Relaxed structures: Ta4Nb3

One point defect at a time was put into Ta4Nb3: Nb vacancy (next to 1 Nb and 7 Ta); Ta vacancy (next to 4 Nb and 4 Ta). The perfect cell has 28 atoms. Its lattice was held, and the atoms relaxed.

Ta4Nb3 (R-3m), relaxed in PBEsol:
{"group": "R-3m", "cell": {"a": 4.639, "c": 19.831}, "sites": [["Nb", "3a", 0, 0, 0], ["Nb", "6c", 0, 0, 0.4295], ["Ta", "6c", 0, 0, 0.1417], ["Ta", "6c", 0, 0, 0.2857]]}

Ta4Nb3 (R-3m), relaxed in r2SCAN+SOC:
{"group": "R-3m", "cell": {"a": 4.674, "c": 19.992}, "sites": [["Nb", "3a", 0, 0, 0], ["Nb", "6c", 0, 0, 0.4297], ["Ta", "6c", 0, 0, 0.1415], ["Ta", "6c", 0, 0, 0.2855]]}

A neutral Nb vacancy (next to 1 Nb and 7 Ta) in Ta4Nb3 (R-3m), 28-atom cell, relaxed in r2SCAN:
{"group": "R3m", "cell": {"a": 9.35, "c": 19.996}, "sites": [["Nb", "3a", 0, 0, 0.4992], ["Nb", "3a", 0, 0, 0.9408], ["Nb", "9b", 0.0007, 0.5004, 0.0703], ["Nb", "9b", 0.0092, 0.5046, 0.501], ["Nb", "9b", 0.1685, 0.3371, 0.2621], ["Ta", "3a", 0, 0, 0.2059], ["Ta", "3a", 0, 0, 0.3585], ["Ta", "3a", 0, 0, 0.6429], ["Ta", "3a", 0, 0, 0.7855], ["Ta", "9b", 0.0038, 0.5019, 0.215], ["Ta", "9b", 0.0144, 0.5072, 0.7836], ["Ta", "9b", 0.1721, 0.3442, 0.9736], ["Ta", "9b", 0.1749, 0.3498, 0.6933]]}

A neutral Nb vacancy (next to 1 Nb and 7 Ta) in Ta4Nb3 (R-3m), 28-atom cell, relaxed in PBEsol:
{"group": "R3m", "cell": {"a": 9.279, "c": 19.831}, "sites": [["Nb", "3a", 0, 0, 0.4991], ["Nb", "3a", 0, 0, 0.9394], ["Nb", "9b", 0.0004, 0.5002, 0.0704], ["Nb", "9b", 0.0082, 0.5041, 0.501], ["Nb", "9b", 0.1685, 0.3371, 0.2624], ["Ta", "3a", 0, 0, 0.207], ["Ta", "3a", 0, 0, 0.3587], ["Ta", "3a", 0, 0, 0.6428], ["Ta", "3a", 0, 0, 0.7854], ["Ta", "9b", 0.0036, 0.5018, 0.2145], ["Ta", "9b", 0.0133, 0.5066, 0.7839], ["Ta", "9b", 0.1715, 0.343, 0.9737], ["Ta", "9b", 0.1743, 0.3487, 0.6931]]}

A neutral Nb vacancy (next to 1 Nb and 7 Ta) in Ta4Nb3 (R-3m), 28-atom cell, relaxed in r2SCAN+SOC:
{"group": "R3m", "cell": {"a": 9.348, "c": 19.992}, "sites": [["Nb", "3a", 0, 0, 0.4991], ["Nb", "3a", 0, 0, 0.9412], ["Nb", "9b", 0.0005, 0.5003, 0.0702], ["Nb", "9b", 0.009, 0.5045, 0.501], ["Nb", "9b", 0.1685, 0.337, 0.2622], ["Ta", "3a", 0, 0, 0.206], ["Ta", "3a", 0, 0, 0.3586], ["Ta", "3a", 0, 0, 0.6428], ["Ta", "3a", 0, 0, 0.7856], ["Ta", "9b", 0.0038, 0.5019, 0.215], ["Ta", "9b", 0.0142, 0.5071, 0.7836], ["Ta", "9b", 0.1721, 0.3442, 0.9734], ["Ta", "9b", 0.1749, 0.3498, 0.6934]]}

A neutral Ta vacancy (next to 4 Nb and 4 Ta) in Ta4Nb3 (R-3m), 28-atom cell, relaxed in r2SCAN:
{"group": "R3m", "cell": {"a": 9.35, "c": 19.996}, "sites": [["Nb", "3a", 0, 0, 0.43], ["Nb", "3a", 0, 0, 0.5701], ["Nb", "3a", 0, 0, 0.9903], ["Nb", "9b", 0.0036, 0.5018, 0.0005], ["Nb", "9b", 0.0195, 0.5098, 0.5684], ["Nb", "9b", 0.1721, 0.3442, 0.7615], ["Ta", "3a", 0, 0, 0.1426], ["Ta", "3a", 0, 0, 0.2849], ["Ta", "3a", 0, 0, 0.724], ["Ta", "9b", 0.0129, 0.5064, 0.2876], ["Ta", "9b", 0.1671, 0.3342, 0.1916], ["Ta", "9b", 0.1686, 0.3372, 0.0468], ["Ta", "9b", 0.1734, 0.3467, 0.4768]]}

A neutral Ta vacancy (next to 4 Nb and 4 Ta) in Ta4Nb3 (R-3m), 28-atom cell, relaxed in PBEsol:
{"group": "R3m", "cell": {"a": 9.279, "c": 19.831}, "sites": [["Nb", "3a", 0, 0, 0.4302], ["Nb", "3a", 0, 0, 0.5699], ["Nb", "3a", 0, 0, 0.9907], ["Nb", "9b", 0.0035, 0.5018, 0.0003], ["Nb", "9b", 0.0176, 0.5088, 0.5686], ["Nb", "9b", 0.1716, 0.3431, 0.7615], ["Ta", "3a", 0, 0, 0.1428], ["Ta", "3a", 0, 0, 0.2852], ["Ta", "3a", 0, 0, 0.7229], ["Ta", "9b", 0.0114, 0.5057, 0.2875], ["Ta", "9b", 0.1669, 0.3339, 0.1916], ["Ta", "9b", 0.1684, 0.3368, 0.047], ["Ta", "9b", 0.173, 0.346, 0.4767]]}

A neutral Ta vacancy (next to 4 Nb and 4 Ta) in Ta4Nb3 (R-3m), 28-atom cell, relaxed in r2SCAN+SOC:
{"group": "R3m", "cell": {"a": 9.348, "c": 19.992}, "sites": [["Nb", "3a", 0, 0, 0.4302], ["Nb", "3a", 0, 0, 0.5701], ["Nb", "3a", 0, 0, 0.9904], ["Nb", "9b", 0.0036, 0.5018, 0.0005], ["Nb", "9b", 0.0199, 0.51, 0.5683], ["Nb", "9b", 0.1721, 0.3442, 0.7616], ["Ta", "3a", 0, 0, 0.1424], ["Ta", "3a", 0, 0, 0.2849], ["Ta", "3a", 0, 0, 0.7238], ["Ta", "9b", 0.0129, 0.5064, 0.2876], ["Ta", "9b", 0.167, 0.3341, 0.1918], ["Ta", "9b", 0.1686, 0.3372, 0.0468], ["Ta", "9b", 0.1735, 0.3469, 0.4767]]}
